Relaxed structures: Ti4CrMoN6

A uniaxial stress strained Ti4CrMoN6 along [100]. Positive strain is tensile. Indices refer to the conventional cell of the ordered crystal (C2/m). The atoms and the rest of the lattice relaxed, so that the only stress is the imposed one.

Ti4CrMoN6 (C2/m), +1.2% uniaxial strain along [100], spin-polarized, relaxed in PBEsol:
{"group": "C2/m", "cell": {"a": 5.205, "b": 8.881, "c": 5.122, "beta": 109.75}, "sites": [["Cr", "2d", 0, 0.5, 0.5], ["Mo", "2a", 0, 0, 0], ["N", "4i", 0.2402, 0.5, 0.257], ["N", "8j", 0.2413, 0.331, 0.7443], ["Ti", "4g", 0, 0.3379, 0], ["Ti", "4h", 0, 0.1619, 0.5]]}

Ti4CrMoN6 (C2/m), +2.4% uniaxial strain along [100], spin-polarized, relaxed in PBEsol:
{"group": "C2/m", "cell": {"a": 5.266, "b": 8.85, "c": 5.108, "beta": 109.82}, "sites": [["Cr", "2d", 0, 0.5, 0.5], ["Mo", "2a", 0, 0, 0], ["N", "4i", 0.2402, 0.5, 0.2567], ["N", "8j", 0.2409, 0.3313, 0.7444], ["Ti", "4g", 0, 0.337, 0], ["Ti", "4h", 0, 0.1621, 0.5]]}

Ti4CrMoN6 (C2/m), +3.6% uniaxial strain along [100], spin-polarized, relaxed in PBEsol:
{"group": "C2/m", "cell": {"a": 5.328, "b": 8.817, "c": 5.095, "beta": 109.9}, "sites": [["Cr", "2d", 0, 0.5, 0.5], ["Mo", "2a", 0, 0, 0], ["N", "4i", 0.2402, 0.5, 0.2564], ["N", "8j", 0.2404, 0.3315, 0.7444], ["Ti", "4g", 0, 0.3361, 0], ["Ti", "4h", 0, 0.1623, 0.5]]}

Ti4CrMoN6 (C2/m), +3.6% uniaxial strain along [100], other dimensions held, spin-polarized, relaxed in PBEsol:
{"group": "C2/m", "cell": {"a": 5.328, "b": 8.91, "c": 5.159, "beta": 110.33}, "sites": [["Cr", "2d", 0, 0.5, 0.5], ["Mo", "2a", 0, 0, 0], ["N", "4i", 0.2408, 0.5, 0.2569], ["N", "8j", 0.2408, 0.3314, 0.7448], ["Ti", "4g", 0, 0.3373, 0], ["Ti", "4h", 0, 0.1624, 0.5]]}
